Relaxed structures: YRu2P2

A uniaxial stress strained YRu2P2 along [001]. Positive strain is tensile. The atoms and the rest of the lattice relaxed, so that the only stress is the imposed one.

YRu2P2 (I4/mmm), relaxed in r2SCAN (our DFT code):
{"group": "I4/mmm", "cell": {"a": 4.032, "c": 9.57}, "sites": [["P", "4e", 0, 0, 0.3738], ["Ru", "4d", 0, 0.5, 0.25], ["Y", "2a", 0, 0, 0]]}

YRu2P2 (I4/mmm), relaxed in r2SCAN+SOC (our DFT code):
{"group": "I4/mmm", "cell": {"a": 4.032, "c": 9.568}, "sites": [["P", "4e", 0, 0, 0.3739], ["Ru", "4d", 0, 0.5, 0.25], ["Y", "2a", 0, 0, 0]]}

YRu2P2 (I4/mmm), -2% uniaxial strain along [001], relaxed in r2SCAN (our DFT code):
{"group": "I4/mmm", "cell": {"a": 4.048, "c": 9.379}, "sites": [["P", "4e", 0, 0, 0.375], ["Ru", "4d", 0, 0.5, 0.25], ["Y", "2a", 0, 0, 0]]}

YRu2P2 (I4/mmm), -2% uniaxial strain along [001], relaxed in PBEsol (VASP):
{"group": "I4/mmm", "cell": {"a": 4.026, "c": 9.299}, "sites": [["P", "4e", 0, 0, 0.3761], ["Ru", "4d", 0, 0.5, 0.25], ["Y", "2a", 0, 0, 0]]}

YRu2P2 (I4/mmm), -2% uniaxial strain along [001], relaxed in PBE (our DFT code):
{"group": "I4/mmm", "cell": {"a": 4.067, "c": 9.41}, "sites": [["P", "4e", 0, 0, 0.3756], ["Ru", "4d", 0, 0.5, 0.25], ["Y", "2a", 0, 0, 0]]}

YRu2P2 (I4/mmm), -2% uniaxial strain along [001], relaxed in r2SCAN+SOC (our DFT code):
{"group": "I4/mmm", "cell": {"a": 4.049, "c": 9.377}, "sites": [["P", "4e", 0, 0, 0.375], ["Ru", "4d", 0, 0.5, 0.25], ["Y", "2a", 0, 0, 0]]}

YRu2P2 (I4/mmm), -1% uniaxial strain along [001], relaxed in r2SCAN (our DFT code):
{"group": "I4/mmm", "cell": {"a": 4.04, "c": 9.475}, "sites": [["P", "4e", 0, 0, 0.3745], ["Ru", "4d", 0, 0.5, 0.25], ["Y", "2a", 0, 0, 0]]}

YRu2P2 (I4/mmm), -1% uniaxial strain along [001], relaxed in PBEsol (VASP):
{"group": "I4/mmm", "cell": {"a": 4.017, "c": 9.394}, "sites": [["P", "4e", 0, 0, 0.3757], ["Ru", "4d", 0, 0.5, 0.25], ["Y", "2a", 0, 0, 0]]}

YRu2P2 (I4/mmm), -1% uniaxial strain along [001], relaxed in PBE (our DFT code):
{"group": "I4/mmm", "cell": {"a": 4.058, "c": 9.506}, "sites": [["P", "4e", 0, 0, 0.3752], ["Ru", "4d", 0, 0.5, 0.25], ["Y", "2a", 0, 0, 0]]}

YRu2P2 (I4/mmm), -1% uniaxial strain along [001], relaxed in r2SCAN+SOC (our DFT code):
{"group": "I4/mmm", "cell": {"a": 4.04, "c": 9.473}, "sites": [["P", "4e", 0, 0, 0.3745], ["Ru", "4d", 0, 0.5, 0.25], ["Y", "2a", 0, 0, 0]]}

YRu2P2 (I4/mmm), +1% uniaxial strain along [001], relaxed in r2SCAN (our DFT code):
{"group": "I4/mmm", "cell": {"a": 4.024, "c": 9.666}, "sites": [["P", "4e", 0, 0, 0.3731], ["Ru", "4d", 0, 0.5, 0.25], ["Y", "2a", 0, 0, 0]]}

YRu2P2 (I4/mmm), +1% uniaxial strain along [001], relaxed in PBEsol (VASP):
{"group": "I4/mmm", "cell": {"a": 4.001, "c": 9.584}, "sites": [["P", "4e", 0, 0, 0.3747], ["Ru", "4d", 0, 0.5, 0.25], ["Y", "2a", 0, 0, 0]]}

YRu2P2 (I4/mmm), +1% uniaxial strain along [001], relaxed in PBE (our DFT code):
{"group": "I4/mmm", "cell": {"a": 4.042, "c": 9.698}, "sites": [["P", "4e", 0, 0, 0.3739], ["Ru", "4d", 0, 0.5, 0.25], ["Y", "2a", 0, 0, 0]]}

YRu2P2 (I4/mmm), +1% uniaxial strain along [001], relaxed in r2SCAN+SOC (our DFT code):
{"group": "I4/mmm", "cell": {"a": 4.025, "c": 9.664}, "sites": [["P", "4e", 0, 0, 0.3731], ["Ru", "4d", 0, 0.5, 0.25], ["Y", "2a", 0, 0, 0]]}

YRu2P2 (I4/mmm), +2% uniaxial strain along [001], relaxed in r2SCAN (our DFT code):
{"group": "I4/mmm", "cell": {"a": 4.017, "c": 9.762}, "sites": [["P", "4e", 0, 0, 0.3722], ["Ru", "4d", 0, 0.5, 0.25], ["Y", "2a", 0, 0, 0]]}

YRu2P2 (I4/mmm), +2% uniaxial strain along [001], relaxed in PBEsol (VASP):
{"group": "I4/mmm", "cell": {"a": 3.993, "c": 9.679}, "sites": [["P", "4e", 0, 0, 0.3741], ["Ru", "4d", 0, 0.5, 0.25], ["Y", "2a", 0, 0, 0]]}

YRu2P2 (I4/mmm), +2% uniaxial strain along [001], relaxed in PBE (our DFT code):
{"group": "I4/mmm", "cell": {"a": 4.035, "c": 9.794}, "sites": [["P", "4e", 0, 0, 0.3731], ["Ru", "4d", 0, 0.5, 0.25], ["Y", "2a", 0, 0, 0]]}

YRu2P2 (I4/mmm), +2% uniaxial strain along [001], relaxed in r2SCAN+SOC (our DFT code):
{"group": "I4/mmm", "cell": {"a": 4.018, "c": 9.76}, "sites": [["P", "4e", 0, 0, 0.3722], ["Ru", "4d", 0, 0.5, 0.25], ["Y", "2a", 0, 0, 0]]}

YRu2P2 (I4/mmm), +2% uniaxial strain along [001], other dimensions held, relaxed in r2SCAN (our DFT code):
{"group": "I4/mmm", "cell": {"a": 4.032, "c": 9.762}, "sites": [["P", "4e", 0, 0, 0.3719], ["Ru", "4d", 0, 0.5, 0.25], ["Y", "2a", 0, 0, 0]]}

YRu2P2 (I4/mmm), +2% uniaxial strain along [001], other dimensions held, relaxed in PBEsol (VASP):
{"group": "I4/mmm", "cell": {"a": 4.009, "c": 9.679}, "sites": [["P", "4e", 0, 0, 0.3737], ["Ru", "4d", 0, 0.5, 0.25], ["Y", "2a", 0, 0, 0]]}

YRu2P2 (I4/mmm), +2% uniaxial strain along [001], other dimensions held, relaxed in PBE (our DFT code):
{"group": "I4/mmm", "cell": {"a": 4.05, "c": 9.794}, "sites": [["P", "4e", 0, 0, 0.3728], ["Ru", "4d", 0, 0.5, 0.25], ["Y", "2a", 0, 0, 0]]}

YRu2P2 (I4/mmm), +2% uniaxial strain along [001], other dimensions held, relaxed in r2SCAN+SOC (our DFT code):
{"group": "I4/mmm", "cell": {"a": 4.032, "c": 9.76}, "sites": [["P", "4e", 0, 0, 0.3719], ["Ru", "4d", 0, 0.5, 0.25], ["Y", "2a", 0, 0, 0]]}
